Crystal record: Rh2IrAl3 (P4/mmm)

Rh2IrAl3 was modelled from Rh2CuAl3 (P4/mmm) by replacing Cu by Ir.

Our DFT code relaxed the cell in r2SCAN, with our DFT code's soft PAW datasets, plane waves to 500 eV, Gaussian smearing of 0.1 eV. A copy was also relaxed with PBEsol (our DFT code).

Computing times, on virtual CPUs of a shared AMD EPYC server
Method | k-points | One run
r2SCAN (our DFT code) | 13×13×4 | 19 s on 1 CPU
PBEsol (our DFT code) | 13×13×4 | 21 s on 1 CPU
rMS-RPBEl (VASP) | 13×13×4 | not given
LAK (VASP) | 13×13×4 | not given
HSE06 (our DFT code) | 11×11×3 | 45 s on 2 CPUs
One run is the wall time to compute the 6-atom cell from scratch, at fixed geometry with those k-points, plus any analysis of its bands, orbitals and charges, which differs between methods.

The plasma energy is the unscreened one, from the bands' slopes on the Fermi surface, which was sampled on a fine grid of its own, and not on the k-mesh. It is not the plasmon's energy, which is shifted by transitions between bands. Among metals that have been measured, Drude fits to optical data mostly come within 10% of such values for simple and noble metals. They are up to about 40% lower for transition metals and their compounds, and lower still for strongly correlated ones. The mean over directions is a root mean square. Spin-orbit coupling can matter with Ir: in tests on metals with 5d elements, it lowered the plasma energy by 5% typically and 17% at most. The resistivity is only the part that phonons cause in a perfect, ordered crystal, by the Boltzmann equation with harmonic phonons and no thermal expansion. In tests, half of 74 compounds measured 1.1 to 2 times r2SCAN's value, or 1.2 to 2.1 times PBEsol's, in part from their defects. A quarter measured more, carbides often several times as much, and a few about a third less than was computed. Spin-orbit coupling is left out, and can matter with Ir: in tests with Ta, W, Re, Ir and Pt, leaving it out put the resistivity 4 to 36% low. The mean over directions is the inverse of the mean conductivity, and is near a polycrystal's value.

The crystal is tetragonal (P4/mmm). Its primitive cell in JSON:
{"lattice_angstrom": [[2.9817, 0.0, 0.0], [0.0, 2.9817, 0.0], [0.0, 0.0, 8.9529]], "species": ["Al", "Al", "Al", "Ir", "Rh", "Rh"], "fractional": [[0.5, 0.5, 0.5], [0.5, 0.5, 0.1687], [0.5, 0.5, 0.8313], [0.0, 0.0, 0.0], [0.0, 0.0, 0.3342], [0.0, 0.0, 0.6658]]}

At 0 K, r2SCAN finds no imaginary vibration in a supercell of 192 atoms.

Property | Method and value
Formation energy (eV/atom) | r2SCAN gives −1.127, PBEsol gives −1.039
Volume per atom (Å³) | r2SCAN gives 13.27, PBEsol gives 13.20
Resistivity from phonons at 300 K (mean over directions), in μΩ cm | r2SCAN gives 4.90, PBEsol gives 4.99
Drude plasma energy (mean over directions), in eV | r2SCAN gives 4.38, PBEsol gives 4.38

It has no band gap in r2SCAN. It has none in HSE06 either.